Relaxed structures from a DFT study of Cu on Ga's site in GaP (F-43m)

They can include metastable forms and reference structures, such as a clean host or a free molecule. Learned potentials proposed many of the starting structures, and made any amorphous part.

A periodic cell (CuGa26P27, charge -2), relaxed in r2SCAN:
54
Lattice="-8.178 0 8.178 0 8.178 8.178 -8.178 8.178 0" pbc="T T T"
P -4.09 4.097 4.09
P -6.818 6.819 4.074
P -9.544 9.542 4.081
Ga -8.179 8.179 5.441
Ga -5.46 5.468 5.456
Ga -10.899 10.91 5.456
P -6.813 4.079 6.814
P -9.542 6.812 6.814
P -4.075 6.817 6.819
P -12.274 9.542 6.811
P -6.814 9.54 6.816
P -9.539 12.284 6.817
Ga -8.177 5.444 8.177
Ga -10.914 8.181 8.177
Ga -5.442 8.179 8.179
Ga -13.661 10.874 8.221
Ga -8.178 10.919 8.178
Ga -10.876 13.662 8.229
Cu -8.176 16.351 8.179
P -9.54 4.081 9.542
P -12.281 6.818 9.538
P -6.812 6.811 9.545
P -15.056 9.489 9.477
P -9.539 9.541 9.542
P -4.081 9.541 9.546
P -12.27 12.261 9.538
P -6.817 12.285 9.539
P -9.495 15.047 9.493
Ga -10.899 5.466 10.898
Ga -13.667 8.237 10.866
Ga -8.177 8.18 10.916
Ga -16.313 10.874 10.872
Ga -10.913 10.909 10.916
Ga -5.458 10.911 10.898
Ga -13.623 13.619 10.911
Ga -8.232 13.663 10.874
Ga -10.877 16.314 10.877
P -9.537 6.816 12.281
P -12.264 9.527 12.27
P -6.809 9.542 12.277
P -14.997 12.261 12.263
P -9.534 12.259 12.274
P -12.265 14.991 12.268
Ga -13.619 10.909 13.62
Ga -10.909 13.618 13.624
Ga -10.865 8.234 13.67
Ga -8.222 10.871 13.664
Ga -16.304 13.662 13.659
Ga -13.656 16.313 13.657
P -12.26 12.26 14.999
P -15.04 15.048 15.04
P -9.474 9.484 15.062
Ga -10.871 10.872 16.313
Ga -13.658 13.663 16.303

A periodic cell (CuGa26P27), relaxed in r2SCAN:
54
Lattice="-8.178 0 8.178 0 8.178 8.178 -8.178 8.178 0" pbc="T T T"
Ga -2.687 0.013 2.678
Ga -2.738 5.461 2.723
P -4.098 4.074 4.088
P -6.82 6.808 4.082
P -9.534 9.535 4.076
Ga -2.739 2.721 5.446
Ga -5.459 5.461 5.449
Ga -8.181 8.177 5.446
Ga -5.506 0.016 5.493
Ga -0.004 5.462 5.46
P -6.825 4.083 6.816
P -9.551 6.817 6.815
P -4.091 6.809 6.811
P -12.29 9.536 6.83
P -6.82 9.534 6.812
P -9.554 12.244 6.809
Cu -8.185 0.014 8.178
Ga -5.495 2.726 8.214
Ga -8.185 5.46 8.175
Ga -2.72 5.464 8.18
Ga -10.921 8.177 8.184
Ga -5.454 8.177 8.173
Ga -8.186 10.903 8.178
P -9.546 4.084 9.536
P -12.286 6.81 9.545
P -6.825 6.817 9.541
P -15.057 9.474 9.495
P -9.553 9.535 9.544
P -4.085 9.536 9.526
P -6.819 12.25 9.542
P -12.279 12.263 9.546
P -9.48 14.983 9.471
Ga -8.152 2.729 10.873
Ga -5.459 5.463 10.902
Ga -13.665 8.226 10.884
Ga -8.193 8.178 10.911
Ga -10.918 10.911 10.912
Ga -5.459 10.901 10.904
Ga -8.195 13.642 10.889
P -9.556 6.807 12.271
P -12.275 9.532 12.268
P -6.839 9.539 12.278
P -14.995 12.264 12.262
P -9.553 12.267 12.271
P -12.275 14.999 12.265
Ga -13.632 10.909 13.624
Ga -10.916 13.64 13.628
Ga -10.89 8.224 13.651
Ga -8.226 10.905 13.661
P -9.495 9.47 15.041
P -12.272 12.264 14.99
P -15.074 14.986 15.051
Ga -10.879 10.901 16.318
Ga -13.657 13.647 16.344

A periodic cell (CuGa26P27, atomic moments summing to 1.3 μB), relaxed in r2SCAN:
54
Lattice="-8.178 0 8.178 0 8.178 8.178 -8.178 8.178 0" pbc="T T T"
Ga -2.723 0.016 2.721
Ga -5.458 2.741 2.721
Ga -8.189 5.485 2.718
P -4.087 4.084 4.09
P -6.811 6.812 4.099
P -9.54 9.54 4.097
Ga -5.457 0.016 5.455
Ga -2.72 2.742 5.457
Ga -5.454 5.447 5.455
Ga -10.902 5.451 5.455
Ga -8.176 8.179 5.456
P -6.822 4.069 6.818
P -9.537 6.809 6.818
P -4.097 6.815 6.812
P -12.258 9.539 6.817
P -6.817 9.543 6.818
P -9.534 12.281 6.82
Cu -8.181 0.039 8.175
Ga -8.179 5.445 8.178
Ga -13.641 5.487 8.17
Ga -2.709 5.493 8.181
Ga -10.9 8.178 8.18
Ga -5.455 8.18 8.177
Ga -13.65 10.877 8.186
Ga -8.177 10.915 8.18
P -9.538 4.068 9.536
P -12.256 6.812 9.545
P -6.817 6.81 9.538
P -15.007 9.45 9.529
P -9.539 9.543 9.54
P -4.095 9.54 9.54
P -12.266 12.263 9.541
P -6.818 12.282 9.539
P -9.503 15.047 9.518
Ga -10.9 5.448 10.902
Ga -5.455 5.452 10.9
Ga -13.622 8.189 10.912
Ga -8.179 8.179 10.9
Ga -16.345 10.878 10.886
Ga -10.905 10.907 10.905
P -9.543 6.816 12.261
P -12.265 9.54 12.268
P -6.816 9.54 12.26
P -14.991 12.262 12.268
P -9.542 12.264 12.266
P -12.267 14.981 12.267
Ga -8.17 5.492 13.644
Ga -10.904 8.199 13.631
Ga -13.628 10.906 13.629
Ga -8.201 10.878 13.644
P -9.518 9.461 15.013
P -12.267 12.263 14.992
P -15.017 15.048 15.03
Ga -10.889 10.877 16.335

A periodic cell (CuGa26P27, charge -1, atomic moments summing to 0.7 μB), relaxed in r2SCAN:
54
Lattice="-8.178 0 8.178 0 8.178 8.178 -8.178 8.178 0" pbc="T T T"
Ga -2.686 0.004 2.682
P -4.093 4.09 4.088
P -6.817 6.823 4.077
P -9.532 9.548 4.076
Ga -2.73 2.727 5.448
Ga -5.459 5.468 5.448
Ga -8.179 8.183 5.443
P -6.817 4.089 6.811
P -9.545 6.82 6.812
P -4.084 6.821 6.809
P -12.282 9.548 6.823
P -6.812 9.544 6.808
P -9.546 12.264 6.81
Cu -8.176 0.019 8.177
Ga -8.179 5.455 8.174
Ga -10.914 8.184 8.177
Ga -5.449 8.18 8.174
Ga -13.666 10.899 8.215
Ga -8.181 10.908 8.174
Ga -10.887 13.654 8.191
P -9.542 4.093 9.538
P -12.28 6.823 9.538
P -6.816 6.816 9.543
P -15.047 9.491 9.49
P -9.547 9.544 9.543
P -4.082 9.546 9.528
P -12.271 12.273 9.537
P -6.817 12.266 9.539
P -9.482 15.009 9.479
Ga -10.911 5.466 10.897
Ga -13.658 8.235 10.877
Ga -8.181 8.183 10.909
Ga -16.319 10.9 10.868
Ga -10.916 10.916 10.91
Ga -5.454 10.907 10.9
Ga -13.626 13.635 10.907
Ga -8.202 13.651 10.884
P -9.546 6.817 12.268
P -12.267 9.54 12.268
P -6.825 9.549 12.274
P -14.998 12.273 12.262
P -9.543 12.271 12.268
P -12.267 15.01 12.265
Ga -13.624 10.918 13.618
Ga -10.91 13.635 13.623
Ga -16.341 13.653 13.644
Ga -10.878 8.229 13.652
Ga -5.497 8.181 13.668
Ga -8.221 10.897 13.659
P -9.492 9.49 15.041
P -12.264 12.271 14.992
P -15.058 15.009 15.05
Ga -10.873 10.897 16.316
Ga -13.652 13.651 16.332

A periodic cell (CuGa63P64, charge -2), relaxed in r2SCAN:
128
Lattice="-10.904 0 10.904 0 10.904 10.904 -10.904 10.904 0" pbc="T T T"
P -4.089 4.09 4.088
P -6.818 6.819 4.086
P -9.546 9.545 4.067
P -12.268 12.267 4.072
Ga -8.192 8.194 5.438
Ga -10.905 10.905 5.43
Ga -13.62 13.622 5.442
Ga -5.453 5.456 5.451
P -6.817 4.09 6.816
P -9.541 6.813 6.809
P -4.088 6.819 6.816
P -12.266 9.543 6.812
P -6.811 9.541 6.809
P -14.997 12.268 6.811
P -9.544 12.265 6.812
P -12.268 14.999 6.811
Ga -8.19 5.445 8.188
Ga -10.906 8.175 8.174
Ga -5.441 8.193 8.19
Ga -13.634 10.903 8.174
Ga -8.174 10.906 8.173
Ga -16.366 13.621 8.188
Ga -10.902 13.635 8.173
Ga -13.618 16.37 8.19
P -9.542 4.073 9.541
P -12.265 6.813 9.543
P -6.811 6.812 9.541
P -14.996 9.543 9.541
P -9.541 9.541 9.54
P -4.07 9.544 9.544
P -17.736 12.267 9.54
P -12.268 12.268 9.54
P -6.813 12.265 9.543
P -14.997 14.999 9.54
P -9.543 14.996 9.542
P -12.265 17.74 9.543
Cu -10.905 0.004 10.903
Ga -10.905 5.433 10.903
Ga -13.634 8.175 10.902
Ga -8.175 8.175 10.905
Ga -16.378 10.905 10.902
Ga -10.905 10.905 10.904
Ga -5.432 10.905 10.904
Ga -19.12 13.594 10.949
Ga -13.634 13.635 10.905
Ga -8.175 13.635 10.902
Ga -16.357 16.357 10.92
Ga -10.905 16.378 10.903
Ga -13.594 19.121 10.954
P -20.504 12.217 12.208
P -12.218 20.502 12.215
P -12.267 4.074 12.266
P -14.998 6.813 12.267
P -9.543 6.813 12.265
P -17.74 9.545 12.262
P -12.268 9.541 12.268
P -6.813 9.543 12.266
P -14.996 12.265 12.264
P -9.541 12.268 12.268
P -4.074 12.267 12.267
P -17.723 14.99 12.263
P -12.266 14.996 12.265
P -6.812 14.999 12.267
P -14.993 17.721 12.265
P -9.545 17.741 12.263
Ga -13.62 5.444 13.619
Ga -16.37 8.194 13.616
Ga -10.902 8.176 13.633
Ga -13.635 10.906 13.634
Ga -8.176 10.903 13.633
Ga -19.124 10.957 13.587
Ga -21.764 13.594 13.591
Ga -16.364 13.631 13.632
Ga -10.907 13.635 13.634
Ga -5.443 13.622 13.619
Ga -19.081 16.349 13.631
Ga -13.634 16.362 13.633
Ga -8.192 16.371 13.616
Ga -16.352 19.079 13.632
Ga -10.957 19.122 13.591
Ga -13.597 21.762 13.594
P -12.267 6.812 14.997
P -14.998 9.541 14.997
P -9.543 9.543 14.995
P -17.723 12.262 14.988
P -12.265 12.265 14.995
P -6.812 12.268 14.996
P -20.45 14.99 14.989
P -14.992 14.989 14.992
P -9.541 14.999 14.996
P -17.721 17.717 14.992
P -12.265 17.72 14.992
P -14.993 20.446 14.992
Ga -19.08 13.632 16.347
Ga -13.633 19.078 16.35
Ga -13.618 8.193 16.367
Ga -16.356 10.924 16.355
Ga -10.904 10.905 16.377
Ga -13.632 13.631 16.364
Ga -8.19 13.621 16.365
Ga -21.792 16.357 16.355
Ga -16.356 16.354 16.356
Ga -10.921 16.356 16.356
Ga -19.08 19.079 16.361
Ga -16.356 21.794 16.355
P -12.265 9.544 17.738
P -14.989 12.262 17.723
P -9.541 12.267 17.735
P -17.72 14.989 17.72
P -12.262 14.989 17.723
P -20.447 17.721 17.719
P -14.992 17.717 17.72
P -17.72 20.446 17.719
Ga -13.59 10.955 19.123
Ga -16.348 13.631 19.08
Ga -10.95 13.592 19.12
Ga -13.632 16.348 19.08
Ga -19.079 16.363 19.078
Ga -21.759 19.121 19.118
Ga -16.362 19.078 19.079
Ga -19.117 21.762 19.116
P -14.989 14.989 20.449
P -17.72 17.72 20.447
P -12.21 12.214 20.503
P -20.497 20.502 20.494
Ga -13.593 13.593 21.762
Ga -16.356 16.356 21.791
Ga -19.121 19.121 21.755

A periodic cell (CuGa63P64, atomic moments summing to 1.3 μB), relaxed in r2SCAN:
128
Lattice="-10.904 0 10.904 0 10.904 10.904 -10.904 10.904 0" pbc="T T T"
Ga -2.708 0.004 2.708
Ga -5.451 2.729 2.723
Ga -8.181 5.46 2.723
Ga -10.913 8.215 2.706
P -4.088 4.089 4.088
P -6.815 6.817 4.089
P -9.535 9.543 4.093
P -12.264 12.268 4.09
Ga -5.453 0.01 5.451
Ga -8.181 2.73 5.452
Ga -2.724 2.73 5.452
Ga -10.907 5.455 5.452
Ga -5.453 5.457 5.451
Ga -13.629 8.18 5.45
Ga -8.18 8.181 5.455
Ga -10.901 10.904 5.451
P -6.816 4.089 6.816
P -9.543 6.812 6.818
P -4.088 6.817 6.815
P -12.267 9.54 6.815
P -6.814 9.542 6.815
P -14.992 12.267 6.817
P -9.539 12.271 6.814
P -12.266 14.996 6.816
Ga -8.196 0.005 8.195
Ga -5.453 2.73 8.18
Ga -8.186 5.446 8.183
Ga -2.723 5.462 8.181
Ga -16.358 8.18 8.179
Ga -10.905 8.179 8.179
Ga -5.453 8.182 8.179
Ga -13.629 10.903 8.179
Ga -8.178 10.908 8.177
Ga -10.902 13.634 8.178
P -9.55 4.069 9.544
P -12.267 6.813 9.541
P -6.819 6.813 9.543
P -14.993 9.54 9.541
P -9.542 9.542 9.541
P -4.089 9.547 9.534
P -17.719 12.267 9.544
P -12.268 12.27 9.54
P -6.815 12.27 9.54
P -14.992 14.996 9.542
P -9.54 14.999 9.54
P -12.264 17.732 9.543
Cu -10.911 0.06 10.897
Ga -10.905 5.447 10.903
Ga -16.356 5.455 10.902
Ga -5.453 5.456 10.903
Ga -19.105 8.216 10.897
Ga -13.629 8.179 10.903
Ga -8.18 8.18 10.905
Ga -2.697 8.224 10.909
Ga -16.357 10.904 10.907
Ga -10.905 10.908 10.903
Ga -5.451 10.905 10.901
Ga -19.11 13.597 10.92
Ga -13.63 13.634 10.906
Ga -8.178 13.634 10.902
Ga -10.903 16.369 10.905
P -12.218 20.503 12.233
P -12.263 4.069 12.258
P -14.99 6.812 12.265
P -9.542 6.813 12.266
P -17.716 9.543 12.274
P -12.267 9.542 12.266
P -6.816 9.541 12.266
P -20.461 12.186 12.253
P -14.994 12.271 12.268
P -9.541 12.27 12.267
P -4.088 12.268 12.263
P -17.726 14.985 12.268
P -12.268 14.999 12.268
P -6.815 14.996 12.266
P -14.984 17.732 12.264
P -9.541 17.731 12.268
Ga -13.625 5.446 13.623
Ga -8.18 5.45 13.628
Ga -16.354 8.181 13.628
Ga -10.903 8.179 13.628
Ga -5.452 8.182 13.627
Ga -19.08 10.922 13.634
Ga -13.631 10.907 13.63
Ga -8.18 10.904 13.627
Ga -21.791 13.597 13.604
Ga -16.359 13.631 13.633
Ga -10.906 13.635 13.63
Ga -13.63 16.366 13.63
P -12.265 6.812 14.989
P -14.993 9.543 14.993
P -9.541 9.541 14.991
P -17.711 12.266 15.001
P -12.269 12.27 14.992
P -6.817 12.267 14.991
P -20.445 14.985 14.987
P -14.993 14.997 14.993
P -9.542 14.996 14.993
P -17.72 17.719 14.991
P -12.264 17.728 14.987
P -14.989 20.445 14.989
Ga -10.904 5.456 16.355
Ga -13.629 8.181 16.354
Ga -8.181 8.181 16.356
Ga -16.357 10.909 16.355
Ga -10.906 10.905 16.356
Ga -19.079 13.631 16.353
Ga -13.632 13.632 16.359
Ga -16.357 16.36 16.355
P -12.274 9.546 17.717
P -15.005 12.268 17.706
P -9.545 12.268 17.719
P -17.719 14.997 17.719
P -12.267 14.989 17.721
P -20.448 17.731 17.727
P -14.993 17.719 17.719
P -17.724 20.445 17.723
Ga -10.897 8.222 19.107
Ga -13.635 10.931 19.075
Ga -16.353 13.632 19.079
Ga -10.932 13.599 19.101
Ga -19.081 16.365 19.082
Ga -13.63 16.353 19.082
P -14.99 14.988 20.444
P -17.725 17.729 20.448
P -12.253 12.195 20.456
P -20.481 20.502 20.491
Ga -13.608 13.598 21.781

A periodic cell (CuGa63P64, charge -1, atomic moments summing to 0.7 μB), relaxed in r2SCAN:
128
Lattice="-10.904 0 10.904 0 10.904 10.904 -10.904 10.904 0" pbc="T T T"
Ga -13.572 10.903 2.669
P -4.088 4.09 4.088
P -6.817 6.818 4.088
P -9.539 9.546 4.075
P -12.252 12.275 4.072
Ga -2.718 2.721 5.441
Ga -8.186 8.191 5.445
Ga -10.9 10.905 5.437
Ga -5.452 -0.001 5.452
Ga -5.453 5.458 5.452
P -6.817 4.089 6.817
P -9.541 6.815 6.812
P -4.089 6.817 6.816
P -12.266 9.544 6.811
P -6.811 9.543 6.811
P -14.995 12.267 6.814
P -9.54 12.269 6.812
P -12.267 14.993 6.809
Ga -5.464 2.721 8.186
Ga -8.185 5.451 8.185
Ga -10.905 8.179 8.175
Ga -5.444 8.191 8.185
Ga -13.632 10.903 8.177
Ga -8.175 10.907 8.174
Ga -10.902 13.634 8.175
Ga -13.628 16.357 8.18
P -9.544 4.085 9.543
P -12.267 6.819 9.542
P -6.812 6.816 9.542
P -14.998 9.545 9.542
P -9.54 9.542 9.541
P -4.074 9.547 9.538
P -12.269 12.269 9.54
P -6.812 12.269 9.54
P -15 14.993 9.542
P -9.539 14.997 9.539
P -12.271 17.717 9.536
P -17.739 12.273 9.556
Cu -10.902 0.033 10.905
Ga -10.904 5.448 10.903
Ga -13.634 8.18 10.902
Ga -8.175 8.18 10.906
Ga -16.372 10.905 10.908
Ga -10.905 10.907 10.904
Ga -5.437 10.905 10.899
Ga -19.121 13.617 10.947
Ga -13.634 13.634 10.906
Ga -8.175 13.634 10.901
Ga -16.357 16.359 10.913
Ga -10.904 16.368 10.904
Ga -13.601 19.105 10.919
P -20.489 12.225 12.229
P -12.196 20.461 12.2
P -12.264 4.086 12.264
P -14.996 6.816 12.267
P -9.541 6.818 12.267
P -17.735 9.547 12.27
P -12.268 9.542 12.268
P -6.81 9.544 12.266
P -14.997 12.269 12.268
P -9.54 12.269 12.268
P -4.071 12.274 12.252
P -17.721 14.997 12.267
P -12.269 14.997 12.268
P -6.809 14.993 12.266
P -14.989 17.724 12.264
P -9.537 17.718 12.271
Ga -13.624 5.451 13.623
Ga -16.365 8.191 13.622
Ga -10.902 8.18 13.633
Ga -13.634 10.907 13.633
Ga -8.177 10.902 13.631
Ga -19.112 10.951 13.603
Ga -21.765 13.62 13.595
Ga -16.364 13.634 13.634
Ga -10.907 13.634 13.633
Ga -5.441 13.625 13.622
Ga -19.08 16.357 13.632
Ga -13.634 16.363 13.633
Ga -8.181 16.357 13.627
Ga -16.35 19.084 13.629
Ga -10.921 19.103 13.605
P -12.267 6.815 14.996
P -14.997 9.542 14.997
P -9.542 9.545 14.998
P -17.719 12.265 14.994
P -12.268 12.268 14.996
P -6.814 12.267 14.994
P -20.445 14.998 14.992
P -14.993 14.994 14.994
P -9.542 14.994 14.999
P -17.718 17.726 14.994
P -12.264 17.723 14.99
P -14.973 20.454 14.973
Ga -19.078 13.634 16.348
Ga -13.629 19.083 16.35
Ga -13.623 8.19 16.363
Ga -16.356 10.919 16.356
Ga -10.908 10.905 16.371
Ga -13.634 13.633 16.364
Ga -8.187 13.625 16.366
Ga -21.799 16.359 16.355
Ga -16.356 16.359 16.356
Ga -10.914 16.359 16.357
Ga -19.084 19.084 16.362
P -12.27 9.546 17.732
P -14.993 12.264 17.719
P -9.556 12.275 17.736
P -17.718 14.994 17.719
P -12.267 14.997 17.72
P -20.449 17.723 17.721
P -14.994 17.725 17.719
P -17.739 20.454 17.738
Ga -8.237 10.902 19.138
Ga -13.6 10.951 19.11
Ga -16.348 13.634 19.078
Ga -10.949 13.618 19.117
Ga -19.079 16.364 19.078
Ga -13.632 16.356 19.081
Ga -21.792 19.103 19.106
Ga -16.363 19.084 19.083
P -14.991 14.996 20.446
P -17.722 17.724 20.449
P -12.223 12.223 20.486
P -20.518 20.46 20.512
Ga -13.592 13.617 21.765
Ga -16.355 16.359 21.799
Ga -19.111 19.106 21.791

A periodic cell (CuGa26P27), relaxed in HSE06:
54
Lattice="-8.178 0 8.178 0 8.178 8.178 -8.178 8.178 0" pbc="T T T"
Ga -2.723 0.031 2.722
Ga -5.454 2.74 2.723
Ga -8.18 5.481 2.722
Ga -8.165 10.875 2.709
P -4.09 4.094 4.09
P -6.803 6.812 4.098
P -9.536 9.543 4.102
Ga -5.457 0.031 5.453
Ga -2.723 2.745 5.454
Ga -10.902 5.446 5.454
Ga -5.46 5.442 5.465
Ga -8.172 8.173 5.457
P -6.825 4.058 6.819
P -9.538 6.808 6.819
P -4.093 6.818 6.805
P -12.254 9.542 6.819
P -6.815 9.545 6.818
P -9.537 12.281 6.818
Cu -8.182 0.046 8.175
Ga -8.178 5.437 8.177
Ga -13.637 5.482 8.18
Ga -2.713 5.489 8.174
Ga -10.899 8.174 8.185
Ga -5.455 8.175 8.175
Ga -13.648 10.874 8.187
Ga -8.175 10.917 8.18
P -9.534 4.059 9.532
P -6.82 6.808 9.538
P -14.997 9.451 9.539
P -9.537 9.546 9.54
P -4.095 9.546 9.532
P -12.265 12.265 9.538
P -6.815 12.281 9.543
P -9.511 15.035 9.529
P -12.258 6.811 9.553
Ga -10.892 5.44 10.896
Ga -5.455 5.449 10.9
Ga -13.616 8.189 10.918
Ga -8.181 8.176 10.902
Ga -10.902 10.91 10.905
P -9.55 6.816 12.262
P -6.823 9.549 12.26
P -12.268 9.552 12.267
P -14.995 12.266 12.269
P -9.538 12.268 12.263
P -12.267 14.986 12.267
Ga -8.179 5.488 13.64
Ga -10.91 8.202 13.622
Ga -13.63 10.911 13.631
Ga -8.211 10.877 13.646
P -9.53 9.461 15.001
P -12.27 12.268 14.997
P -15.007 15.035 15.02
Ga -10.886 10.876 16.327

A periodic cell (CuGa26P27, charge -1, net moment 1 μB), relaxed in HSE06:
54
Lattice="-8.178 0 8.178 0 8.178 8.178 -8.178 8.178 0" pbc="T T T"
Ga -2.686 0.003 2.681
P -4.091 4.1 4.081
P -6.809 6.819 4.071
P -9.535 9.551 4.074
Ga -2.737 2.726 5.442
Ga -8.175 8.181 5.435
Ga -5.459 5.465 5.453
P -6.819 4.086 6.813
P -9.54 6.825 6.813
P -4.075 6.82 6.804
P -12.281 9.548 6.822
P -6.816 9.545 6.811
P -9.551 12.263 6.805
Cu -8.174 0.02 8.179
Ga -8.183 5.45 8.178
Ga -10.92 8.178 8.182
Ga -5.439 8.182 8.168
Ga -13.659 10.901 8.215
Ga -8.181 10.914 8.176
Ga -10.891 13.645 8.188
P -9.547 4.08 9.538
P -12.287 6.82 9.547
P -6.817 6.827 9.534
P -15.041 9.513 9.499
P -9.546 9.544 9.54
P -4.076 9.551 9.529
P -12.269 12.275 9.542
P -6.81 12.265 9.545
P -9.486 14.995 9.48
Ga -10.9 5.469 10.894
Ga -5.451 5.463 10.904
Ga -13.664 8.237 10.873
Ga -8.188 8.178 10.913
Ga -16.317 10.903 10.878
Ga -10.914 10.913 10.913
Ga -5.452 10.9 10.906
Ga -8.195 13.646 10.885
P -9.553 6.823 12.283
P -12.27 9.533 12.262
P -6.83 9.547 12.277
P -14.988 12.275 12.266
P -9.541 12.278 12.265
P -12.268 15.012 12.266
Ga -13.619 10.911 13.619
Ga -16.346 13.643 13.638
Ga -10.909 13.636 13.626
Ga -10.879 8.239 13.656
Ga -5.498 8.181 13.669
Ga -8.224 10.898 13.654
P -9.493 9.503 15.034
P -12.271 12.278 14.993
P -15.058 14.995 15.043
Ga -10.878 10.895 16.306
Ga -13.652 13.649 16.338

A periodic cell (CuGa26P27, charge -2), relaxed in HSE06:
54
Lattice="-8.178 0 8.178 0 8.178 8.178 -8.178 8.178 0" pbc="T T T"
P -4.088 4.095 4.087
P -6.818 6.817 4.07
P -9.545 9.548 4.073
Ga -8.179 8.182 5.434
Ga -5.457 5.47 5.454
Ga -10.897 10.908 5.458
P -6.808 4.078 6.81
P -9.54 6.811 6.814
P -4.07 6.815 6.818
P -12.281 9.547 6.812
P -6.811 9.543 6.813
P -9.54 12.287 6.816
Ga -8.179 5.432 8.18
Ga -10.919 8.18 8.177
Ga -5.434 8.182 8.18
Ga -13.665 10.873 8.227
Ga -8.178 10.921 8.178
Ga -10.872 13.665 8.232
Cu -8.176 16.347 8.179
P -9.548 4.075 9.549
P -12.286 6.818 9.538
P -6.813 6.812 9.542
P -15.051 9.491 9.482
P -9.543 9.543 9.546
P -4.073 9.549 9.546
P -12.267 12.262 9.53
P -6.816 12.288 9.54
P -9.504 15.046 9.502
Ga -10.899 5.472 10.898
Ga -13.67 8.235 10.864
Ga -8.177 8.18 10.921
Ga -16.306 10.873 10.868
Ga -10.917 10.912 10.922
Ga -5.461 10.907 10.896
Ga -13.623 13.612 10.911
Ga -8.233 13.667 10.869
Ga -10.881 16.311 10.88
P -9.538 6.816 12.288
P -12.265 9.517 12.268
P -6.811 9.547 12.284
P -15.004 12.262 12.267
P -9.523 12.262 12.27
P -12.266 14.988 12.268
Ga -13.612 10.911 13.615
Ga -10.909 13.609 13.624
Ga -10.864 8.235 13.672
Ga -8.227 10.87 13.669
Ga -16.302 13.665 13.663
Ga -13.653 16.312 13.654
P -12.264 12.261 15.009
P -15.031 15.046 15.03
P -9.477 9.485 15.056
Ga -10.866 10.87 16.305
Ga -13.663 13.667 16.301

A periodic cell (CuGa26P27), relaxed in HSE06:
54
Lattice="-8.178 0 8.178 0 8.178 8.178 -8.178 8.178 0" pbc="T T T"
Ga -2.684 0.026 2.675
P -4.098 4.085 4.087
P -6.812 6.814 4.077
P -9.529 9.539 4.076
Ga -2.746 2.715 5.441
Ga -8.177 8.173 5.444
Ga -5.517 0.027 5.499
Ga -10.913 5.466 5.45
Ga -5.464 5.46 5.453
Ga -0.016 5.457 5.455
P -6.827 4.078 6.817
P -9.547 6.819 6.818
P -4.085 6.812 6.802
P -12.291 9.535 6.834
P -6.816 9.538 6.807
P -9.557 12.238 6.805
Cu -8.184 0.011 8.18
Ga -5.49 2.729 8.216
Ga -8.189 5.451 8.179
Ga -2.721 5.46 8.169
Ga -10.921 8.174 8.188
Ga -5.452 8.173 8.165
Ga -8.188 10.896 8.177
Ga -5.476 13.637 8.181
P -9.55 4.075 9.54
P -12.291 6.816 9.549
P -6.825 6.818 9.537
P -15.051 9.485 9.497
P -9.557 9.539 9.548
P -4.084 9.538 9.518
P -6.819 12.24 9.547
P -12.275 12.272 9.546
P -9.48 14.964 9.478
Ga -8.145 2.731 10.877
Ga -10.914 5.462 10.897
Ga -5.458 5.468 10.905
Ga -13.665 8.232 10.88
Ga -8.198 8.172 10.909
Ga -10.925 10.907 10.915
Ga -5.452 10.895 10.909
Ga -8.183 13.634 10.897
P -9.564 6.812 12.274
P -12.275 9.524 12.268
P -6.846 9.54 12.274
P -14.993 12.271 12.268
P -9.556 12.27 12.266
P -12.275 15.012 12.268
Ga -13.626 10.908 13.619
Ga -10.885 8.23 13.654
Ga -8.229 10.906 13.656
P -9.495 9.481 15.038
P -12.275 12.272 14.987
P -15.074 14.962 15.053
Ga -10.882 10.903 16.312

A periodic cell (CuGa26P27), relaxed in DD-RSH-CAM:
54
Lattice="-8.178 0 8.178 0 8.178 8.178 -8.178 8.178 0" pbc="T T T"
Ga -2.726 0.026 2.726
Ga -8.197 5.484 2.726
P -4.087 4.079 4.089
P -6.81 6.809 4.104
P -9.54 9.544 4.099
Ga -5.452 0.026 5.453
Ga -5.461 5.436 5.462
Ga -10.903 5.455 5.454
Ga -8.176 8.179 5.457
Ga -10.888 10.93 5.466
P -6.821 4.054 6.82
P -9.534 6.805 6.82
P -4.102 6.809 6.811
P -12.254 9.544 6.815
P -6.815 9.546 6.816
P -9.529 12.296 6.826
Cu -8.177 0.049 8.179
Ga -8.178 5.433 8.18
Ga -13.631 5.485 8.161
Ga -2.723 5.486 8.197
Ga -10.898 8.178 8.179
Ga -5.455 8.181 8.177
Ga -13.642 10.879 8.204
Ga -8.177 10.918 8.18
P -9.537 4.052 9.535
P -12.251 6.809 9.546
P -6.818 6.808 9.535
P -9.541 9.545 9.542
P -4.099 9.546 9.543
P -12.271 12.262 9.537
P -6.824 12.296 9.532
P -14.978 9.481 9.556
P -9.547 15.014 9.551
Ga -10.891 5.438 10.896
Ga -5.453 5.456 10.903
Ga -13.617 8.18 10.917
Ga -8.179 8.179 10.9
Ga -16.327 10.879 10.892
Ga -10.907 10.913 10.909
Ga -5.467 10.929 10.891
P -9.545 6.812 12.256
P -12.267 9.536 12.266
P -6.815 9.544 12.258
P -14.995 12.261 12.264
P -9.537 12.265 12.271
P -12.266 14.994 12.268
Ga -8.157 5.487 13.631
Ga -10.917 8.184 13.619
Ga -13.624 10.911 13.627
Ga -8.208 10.88 13.64
P -9.556 9.49 14.976
P -12.263 12.265 14.998
P -14.983 15.014 14.987
Ga -10.895 10.879 16.326
